Relaxed structures: CoWP

In CoWP, one Co atom in 8 was replaced by Mn, Ni or Zn. All runs used one cell of 24 atoms, in which the atoms and the lattice relaxed.

Mn substituting for Co in CoWP (Pnma), 1 in 8, relaxed in PBE:
24
Lattice="-5.8056 3.7492 0.0032 5.8056 3.7492 -0.0032 0.0037 3.7492 -6.7409" pbc="T T T"
Co -0.82 4.687 -6.273
Mn -0.803 8.436 -6.32
P 1.348 4.687 -5.914
P 1.341 8.436 -5.898
W -2.714 6.554 -5.607
W 3.092 6.568 -5.611
W 0.176 2.821 -4.524
W 0.176 6.552 -4.524
P -1.552 4.687 -4.175
P -1.538 8.436 -4.2
Co -3.722 4.687 -3.825
Co 2.1 4.687 -3.823
Co -2.086 6.555 -2.897
Co 3.72 6.567 -2.9
P 1.552 2.817 -2.563
P 1.552 6.556 -2.563
W -0.179 4.687 -2.208
W -0.185 8.436 -2.231
W -3.118 4.687 -1.132
W 2.731 4.687 -1.114
P -1.337 2.816 -0.822
P -1.337 6.557 -0.822
Co 0.823 2.811 -0.473
Co 0.823 6.562 -0.473

Ni substituting for Co in CoWP (Pnma), 1 in 8, relaxed in PBE:
24
Lattice="-5.7846 3.7553 -0.0004 5.7846 3.7553 0.0004 -0.0005 3.7553 -6.7639" pbc="T T T"
Co -0.813 4.694 -6.288
Ni -0.817 8.45 -6.288
P 1.339 4.694 -5.951
P 1.371 8.45 -5.945
W -2.706 6.579 -5.623
W 3.079 6.565 -5.623
W 0.182 2.811 -4.514
W 0.182 6.578 -4.514
P -1.552 4.694 -4.208
P -1.556 8.45 -4.173
Co -3.704 4.694 -3.855
Co 2.072 4.694 -3.865
Co -2.082 6.57 -2.91
Co 3.702 6.573 -2.909
P 1.546 2.815 -2.56
P 1.546 6.573 -2.56
W -0.189 4.694 -2.257
W -0.181 8.45 -2.238
W -3.065 4.694 -1.141
W 2.703 4.694 -1.145
P -1.347 2.805 -0.828
P -1.347 6.584 -0.828
Co 0.817 2.813 -0.471
Co 0.817 6.575 -0.471

Zn substituting for Co in CoWP (Pnma), 1 in 8, relaxed in PBE:
24
Lattice="-5.7798 3.7695 -0.0243 5.7798 3.7695 0.0243 -0.0284 3.7695 -6.8344" pbc="T T T"
Zn -0.822 8.481 -6.418
Co -0.834 4.712 -6.338
P 1.305 4.712 -6.008
P 1.474 8.481 -5.946
W -2.716 6.633 -5.708
W 3.064 6.56 -5.684
W 0.146 2.788 -4.561
W 0.146 6.635 -4.561
P -1.567 4.712 -4.271
P -1.562 8.481 -4.113
Co -3.708 4.712 -3.875
Co 2.055 4.712 -3.918
Co -2.103 6.588 -2.957
Co 3.677 6.605 -2.933
P 1.518 2.83 -2.582
P 1.518 6.594 -2.582
W -0.212 4.712 -2.309
W -0.165 8.481 -2.21
W -3.066 4.712 -1.163
W 2.677 4.712 -1.15
P -1.378 2.76 -0.895
P -1.378 6.663 -0.895
Co 0.795 2.828 -0.468
Co 0.795 6.596 -0.468
